Crystal record: Ga5AsSb4 (Cm)

The starting structure is that of GaSb (F-43m), with 1/5 of the Sb replaced by As in one ordered arrangement.

PBEsol: plane-wave DFT (VASP), gave the structure
PET-OMat-S: machine-learned potential, relaxed for itself
r2SCAN+rVV10: meta-GGA DFT (VASP), at the PBEsol geometry

Computing times, on virtual CPUs of a shared server
Method | k-points | One run
PBEsol (VASP) | 6×6×6 | 4.8 min on 2 CPUs
r2SCAN+rVV10 (VASP) | 6×6×6 | 6.2 min on 8 CPUs
PET-OMat-S | n/a | under 1 s on 1 CPU
One run is the wall time to compute the 10-atom cell from scratch, at fixed geometry with those k-points, plus any analysis of its bands, orbitals and charges, which differs between methods.

Property | Method and value
Band gap (eV) | PBEsol gives 0.00, r2SCAN+rVV10 gives 0.38
Formation energy (eV/atom) | PBEsol gives −0.146, PET-OMat-S gives −0.169
Volume per atom (Å³) | PBEsol gives 27.31, PET-OMat-S gives 28.69
Bulk modulus (GPa) | PBEsol gives 54, PET-OMat-S gives 46

It has no band gap in PBEsol.

At 0 K, PBEsol finds no imaginary vibration at the zone centre.

data_Ga5AsSb4
_symmetry_space_group_name_H-M 'Cm'
_symmetry_Int_Tables_number 8
_cell_length_a 14.116
_cell_length_b 4.269
_cell_length_c 10.427
_cell_angle_alpha 90
_cell_angle_beta 119.61
_cell_angle_gamma 90
loop_
_atom_site_label
_atom_site_fract_x
_atom_site_fract_y
_atom_site_fract_z
Ga1 0.9974 0 0.9967
Ga2 0.1974 0 0.8023
Ga3 0.3914 0 0.5842
Ga4 0.6112 0 0.4014
Ga5 0.8025 0 0.2152
As1 0.8013 0 0.4509
Sb1 0.3965 0 0.8417
Sb2 0.5975 0 0.6459
Sb3 0.0029 0 0.2532
Sb4 0.2021 0 0.0584